Relaxed structures: PtPBr

In PtPBr, one Br atom in 9 was replaced by S or Se. All runs used one cell of 27 atoms, in which the atoms and the lattice relaxed.

PtPBr (P3m1), relaxed in PBE+D3(BJ) (VASP):
{"group": "P3m1", "cell": {"a": 3.503, "c": 5.939}, "sites": [["Br", "1c", "2/3", "1/3", 0.2702], ["P", "1a", 0, 0, 0.761], ["Pt", "1b", "1/3", "2/3", 0.9688]]}

S substituting for Br in PtPBr (P3m1), 1 in 9, relaxed in PBE+D3(BJ) (VASP):
{"group": "R3m", "cell": {"a": 10.607, "c": 16.721}, "sites": [["Br", "3a", 0, 0, 0.127], ["Br", "3a", 0, 0, 0.4624], ["Br", "18c", 0.0024, 0.3351, 0.4581], ["P", "9b", 0.1092, 0.2184, 0.6391], ["P", "9b", 0.1101, 0.5551, 0.6387], ["P", "9b", 0.1109, 0.2219, 0.3026], ["Pt", "9b", 0.2212, 0.4425, 0.8972], ["Pt", "9b", 0.222, 0.111, 0.9024], ["Pt", "9b", 0.2221, 0.4442, 0.2326], ["S", "3a", 0, 0, 0.8241]]}

Se substituting for Br in PtPBr (P3m1), 1 in 9, relaxed in PBE+D3(BJ) (VASP):
{"group": "R3m", "cell": {"a": 10.649, "c": 16.536}, "sites": [["Br", "3a", 0, 0, 0.1259], ["Br", "3a", 0, 0, 0.4635], ["Br", "18c", 0.0014, 0.334, 0.1245], ["P", "9b", 0.1089, 0.2177, 0.6417], ["P", "9b", 0.1105, 0.2211, 0.3038], ["P", "9b", 0.111, 0.5555, 0.6374], ["Pt", "9b", 0.2208, 0.4416, 0.5686], ["Pt", "9b", 0.2216, 0.1108, 0.5681], ["Pt", "9b", 0.2217, 0.4434, 0.8971], ["Se", "3a", 0, 0, 0.813]]}
